Hg6PAs (P-6m2)

Hg6PAs was derived from Hg6PSb (P-6m2; itself made from Hg3Sb by substitution) by replacing Sb by As.

The geometry is from PBE+D3(BJ) (Quantum ESPRESSO, 45 Ry cutoff) under symmetry constraints.

Computing times, on virtual CPUs of a shared server
Method | k-points | One run
PBE+D3(BJ) (Quantum ESPRESSO) | 7×7×7 | 2.8 min on 2 CPUs
One run is the wall time to compute the 8-atom cell from scratch, at fixed geometry with those k-points, plus any analysis of its bands, orbitals and charges, which differs between methods.

A machine-learned potential finds that this structure, once disturbed, distorts and gains at least 179 meV per atom. The density of states is a broadened average over interpolated bands, and can be 20% or more from the value at the Fermi level itself. The formation energy's elemental references include orthorhombic P.

data_Hg6PAs
_symmetry_space_group_name_H-M 'P-6m2'
_symmetry_Int_Tables_number 187
_cell_length_a 5.977
_cell_length_b 5.977
_cell_length_c 5.767
_cell_angle_alpha 90
_cell_angle_beta 90
_cell_angle_gamma 120
loop_
_atom_site_label
_atom_site_fract_x
_atom_site_fract_y
_atom_site_fract_z
P1 0.6667 0.3333 0
As1 0.3333 0.6667 0.5
Hg1 0.337 0.1685 0.5
Hg2 0.1678 0.3356 0

In PBE+D3(BJ) it is unstable against its elements.

Method | Formation energy (eV/atom) | Volume per atom (Å³) | Density of states at E_F (states/eV per atom)
PBE+D3(BJ) | 0.317 | 22.30 | 0.44

It has no band gap in PBE+D3(BJ), and the states at the Fermi level are mainly Hg s, P p and As p. Local-orbital LDA in the program SIESTA disagrees on the volume per atom, giving 19.54 Å³.